Relaxed structures: Mg6NiO8

In Mg6NiO8, a fraction x of the Mg atoms was replaced by Be. Every composition used one cell of 15 atoms with 6 of these sites, and the atoms and the lattice relaxed.

Mg6NiO8 (Fm-3m), relaxed in PBEsol (our DFT code):
{"group": "Fm-3m", "cell": {"a": 8.344}, "sites": [["Mg", "24d", 0, 0.25, 0.25], ["Ni", "4a", 0, 0, 0], ["O", "8c", 0.25, 0.25, 0.25], ["O", "24e", 0, 0, 0.2273]]}

Mg6NiO8 (Fm-3m), relaxed in PBEsol+U (VASP):
{"group": "Fm-3m", "cell": {"a": 8.317}, "sites": [["Mg", "24d", 0, 0.25, 0.25], ["Ni", "4a", 0, 0, 0], ["O", "8c", 0.25, 0.25, 0.25], ["O", "24e", 0, 0, 0.2255]]}

Mg6NiO8 (Fm-3m), relaxed in SCAN (VASP):
{"group": "Fm-3m", "cell": {"a": 8.292}, "sites": [["Mg", "24d", 0, 0.25, 0.25], ["Ni", "4a", 0, 0, 0], ["O", "8c", 0.25, 0.25, 0.25], ["O", "24e", 0, 0, 0.2281]]}

Mg6NiO8 (Fm-3m), relaxed in HSE12 (our DFT code):
{"group": "Fm-3m", "cell": {"a": 8.299}, "sites": [["Mg", "24d", 0, 0.25, 0.25], ["Ni", "4a", 0, 0, 0], ["O", "8c", 0.25, 0.25, 0.25], ["O", "24e", 0, 0, 0.2254]]}

Mg5BeNiO8 (Immm), unstable to distortion according to a learned potential, relaxed in PBEsol (our DFT code):
{"group": "Immm", "cell": {"a": 5.669, "b": 5.851, "c": 8.312}, "sites": [["Be", "2b", 0, 0.5, 0.5], ["Mg", "2d", 0, 0.5, 0], ["Mg", "8k", 0.25, 0.25, 0.25], ["Ni", "2a", 0, 0, 0], ["O", "4i", 0, 0, 0.2263], ["O", "4j", 0, 0.5, 0.2446], ["O", "8n", 0.2493, 0.215, 0]]}

Mg5BeNiO8 (Immm), unstable to distortion according to a learned potential, relaxed in r2SCAN (our DFT code):
{"group": "Immm", "cell": {"a": 5.661, "b": 5.842, "c": 8.298}, "sites": [["Be", "2b", 0, 0.5, 0.5], ["Mg", "2d", 0, 0.5, 0], ["Mg", "8k", 0.25, 0.25, 0.25], ["Ni", "2a", 0, 0, 0], ["O", "4i", 0, 0, 0.2264], ["O", "4j", 0, 0.5, 0.2449], ["O", "8n", 0.2481, 0.216, 0]]}

Mg5BeNiO8 (Immm), unstable to distortion according to a learned potential, relaxed in HSE12 (our DFT code):
{"group": "Immm", "cell": {"a": 5.635, "b": 5.829, "c": 8.258}, "sites": [["Be", "2b", 0, 0.5, 0.5], ["Mg", "2d", 0, 0.5, 0], ["Mg", "8k", 0.25, 0.25, 0.25], ["Ni", "2a", 0, 0, 0], ["O", "4i", 0, 0, 0.2247], ["O", "4j", 0, 0.5, 0.2461], ["O", "8n", 0.2454, 0.2147, 0]]}

Mg3Be3NiO8 (C2/m), unstable to distortion according to a learned potential, relaxed in PBEsol (our DFT code):
{"group": "C2/m", "cell": {"a": 7.857, "b": 7.969, "c": 5.49, "beta": 134.3}, "sites": [["Be", "2c", 0, 0, 0.5], ["Be", "4e", 0.25, 0.25, 0], ["Mg", "2d", 0, 0.5, 0.5], ["Mg", "4f", 0.25, 0.25, 0.5], ["Ni", "2a", 0, 0, 0], ["O", "4g", 0, 0.2335, 0], ["O", "4h", 0, 0.2464, 0.5], ["O", "4i", 0.2217, 0, 0.4722], ["O", "4i", 0.2247, 0, 0.9744]]}

Mg3Be3NiO8 (C2/m), unstable to distortion according to a learned potential, relaxed in r2SCAN (our DFT code):
{"group": "C2/m", "cell": {"a": 7.851, "b": 7.97, "c": 5.484, "beta": 134.3}, "sites": [["Be", "2c", 0, 0, 0.5], ["Be", "4f", 0.25, 0.25, 0.5], ["Mg", "2d", 0, 0.5, 0.5], ["Mg", "4e", 0.25, 0.25, 0], ["Ni", "2a", 0, 0, 0], ["O", "4g", 0, 0.233, 0], ["O", "4h", 0, 0.2469, 0.5], ["O", "4i", 0.2221, 0, 0.9725], ["O", "4i", 0.2249, 0, 0.4742]]}

Mg3Be3NiO8 (C2/m), unstable to distortion according to a learned potential, relaxed in PBEsol+U (VASP):
{"group": "C2/m", "cell": {"a": 7.842, "b": 7.933, "c": 5.475, "beta": 134.26}, "sites": [["Be", "2c", 0, 0, 0.5], ["Be", "4f", 0.25, 0.25, 0.5], ["Mg", "2d", 0, 0.5, 0.5], ["Mg", "4e", 0.25, 0.25, 0], ["Ni", "2a", 0, 0, 0], ["O", "4g", 0, 0.2317, 0], ["O", "4h", 0, 0.2453, 0.5], ["O", "4i", 0.2205, 0, 0.9737], ["O", "4i", 0.2233, 0, 0.4709]]}

Mg3Be3NiO8 (C2/m), unstable to distortion according to a learned potential, relaxed in SCAN (VASP):
{"group": "C2/m", "cell": {"a": 7.841, "b": 7.951, "c": 5.477, "beta": 134.31}, "sites": [["Be", "2c", 0, 0, 0.5], ["Be", "4f", 0.25, 0.25, 0.5], ["Mg", "2d", 0, 0.5, 0.5], ["Mg", "4e", 0.25, 0.25, 0], ["Ni", "2a", 0, 0, 0], ["O", "4g", 0, 0.2333, 0], ["O", "4h", 0, 0.2468, 0.5], ["O", "4i", 0.2227, 0, 0.9734], ["O", "4i", 0.2253, 0, 0.4744]]}

Mg3Be3NiO8 (C2/m), unstable to distortion according to a learned potential, relaxed in HSE12 (our DFT code):
{"group": "C2/m", "cell": {"a": 7.817, "b": 7.923, "c": 5.458, "beta": 134.21}, "sites": [["Be", "2c", 0, 0, 0.5], ["Be", "4e", 0.25, 0.25, 0], ["Mg", "2d", 0, 0.5, 0.5], ["Mg", "4f", 0.25, 0.25, 0.5], ["Ni", "2a", 0, 0, 0], ["O", "4g", 0, 0.2317, 0], ["O", "4h", 0, 0.246, 0.5], ["O", "4i", 0.2204, 0, 0.4676], ["O", "4i", 0.224, 0, 0.9769]]}

MgBe5NiO8 (Immm), unstable to distortion according to a learned potential, relaxed in PBEsol (our DFT code):
{"group": "Immm", "cell": {"a": 5.268, "b": 5.367, "c": 7.558}, "sites": [["Be", "2b", 0, 0.5, 0.5], ["Be", "8k", 0.25, 0.25, 0.25], ["Mg", "2d", 0, 0.5, 0], ["Ni", "2a", 0, 0, 0], ["O", "4i", 0, 0, 0.2423], ["O", "4j", 0, 0.5, 0.2577], ["O", "8n", 0.2448, 0.2697, 0.5]]}

MgBe5NiO8 (Immm), unstable to distortion according to a learned potential, relaxed in r2SCAN (our DFT code):
{"group": "Immm", "cell": {"a": 5.267, "b": 5.368, "c": 7.567}, "sites": [["Be", "2b", 0, 0.5, 0.5], ["Be", "8k", 0.25, 0.25, 0.25], ["Mg", "2d", 0, 0.5, 0], ["Ni", "2a", 0, 0, 0], ["O", "4i", 0, 0, 0.2414], ["O", "4j", 0, 0.5, 0.2572], ["O", "8n", 0.246, 0.2698, 0.5]]}

MgBe5NiO8 (Immm), unstable to distortion according to a learned potential, relaxed in HSE12 (our DFT code):
{"group": "Immm", "cell": {"a": 5.239, "b": 5.352, "c": 7.513}, "sites": [["Be", "2b", 0, 0.5, 0.5], ["Be", "8k", 0.25, 0.25, 0.25], ["Mg", "2d", 0, 0.5, 0], ["Ni", "2a", 0, 0, 0], ["O", "4i", 0, 0, 0.2405], ["O", "4j", 0, 0.5, 0.2578], ["O", "8n", 0.2479, 0.2711, 0.5]]}

Be6NiO8 (Fm-3m), unstable to distortion according to a learned potential, relaxed in PBEsol (our DFT code):
{"group": "Fm-3m", "cell": {"a": 7.352}, "sites": [["Be", "24d", 0, 0.25, 0.25], ["Ni", "4a", 0, 0, 0], ["O", "8c", 0.25, 0.25, 0.25], ["O", "24e", 0, 0, 0.2459]]}

Be6NiO8 (Fm-3m), unstable to distortion according to a learned potential, relaxed in r2SCAN (our DFT code):
{"group": "Fm-3m", "cell": {"a": 7.358}, "sites": [["Be", "24d", 0, 0.25, 0.25], ["Ni", "4a", 0, 0, 0], ["O", "8c", 0.25, 0.25, 0.25], ["O", "24e", 0, 0, 0.245]]}

Be6NiO8 (Fm-3m), unstable to distortion according to a learned potential, relaxed in PBEsol+U (VASP):
{"group": "Fm-3m", "cell": {"a": 7.326}, "sites": [["Be", "24d", 0, 0.25, 0.25], ["Ni", "4a", 0, 0, 0], ["O", "8c", 0.25, 0.25, 0.25], ["O", "24e", 0, 0, 0.2437]]}

Be6NiO8 (Fm-3m), unstable to distortion according to a learned potential, relaxed in SCAN (VASP):
{"group": "Fm-3m", "cell": {"a": 7.355}, "sites": [["Be", "24d", 0, 0.25, 0.25], ["Ni", "4a", 0, 0, 0], ["O", "8c", 0.25, 0.25, 0.25], ["O", "24e", 0, 0, 0.2452]]}

Be6NiO8 (Fm-3m), unstable to distortion according to a learned potential, relaxed in HSE12 (our DFT code):
{"group": "Fm-3m", "cell": {"a": 7.317}, "sites": [["Be", "24d", 0, 0.25, 0.25], ["Ni", "4a", 0, 0, 0], ["O", "8c", 0.25, 0.25, 0.25], ["O", "24e", 0, 0, 0.2438]]}
